LiAgO (R3m)

LiAgO was derived from NaAgO (R3m; itself made from Na2O by substitution) by replacing Na by Li.

How was it computed?
The geometry is from PBE (420 eV cutoff) under symmetry constraints. Values from the machine-learned potential MACE-MPA-0 and r2SCAN follow a separate relaxation.

Computing times, on virtual CPUs of a shared Intel Xeon (Granite Rapids) server
Method | k-points | One run
PBE | 9×9×9 | 2.9 min on 1 CPU
r2SCAN | 9×9×9 | 93 s on 2 CPUs
HSE06 | 5×5×5 | 4.7 min on 2 CPUs
MACE-MPA-0 | n/a | under 1 s on 1 CPU
One run is the wall time to compute the 12-atom cell from scratch, at fixed geometry with those k-points, plus any analysis of its bands, orbitals and charges, which differs between methods.

An atom moved by 0.9 Å as the cell relaxed, so its bonds may not be those that it was built with. The cell's proportions changed by 27% as it relaxed. A machine-learned potential finds that this structure, once disturbed, distorts and gains at least 46 meV per atom.

What does the calculation predict?
Property | Method and value
Formation energy (eV/atom) | PBE gives −0.810, MACE-MPA-0 gives −0.899, r2SCAN gives −0.891
Volume per atom (Å³) | PBE gives 12.29, MACE-MPA-0 gives 12.51, r2SCAN gives 11.86
Bulk modulus (GPa) | MACE-MPA-0 gives 63

It has no band gap in PBE.

What is known of its stability?
At 0 K, MACE-MPA-0 finds no imaginary vibration at the zone centre.

Where are the atoms?
The crystal is trigonal (R3m). Its primitive cell in POSCAR format:
LiAgO
1.0
1.6134 0.9315 16.3561
-1.6134 0.9315 16.3561
0 -1.863 16.3561
O Li Ag
4 4 4
Direct
0.9739 0.9739 0.9739
0.2524 0.2524 0.2524
0.5065 0.5065 0.5065
0.7833 0.7833 0.7833
0.2994 0.2994 0.2994
0.9343 0.9343 0.9343
0.5741 0.5741 0.5741
0.8225 0.8225 0.8225
0.2011 0.2011 0.2011
0.4283 0.4283 0.4283
0.0509 0.0509 0.0509
0.6734 0.6734 0.6734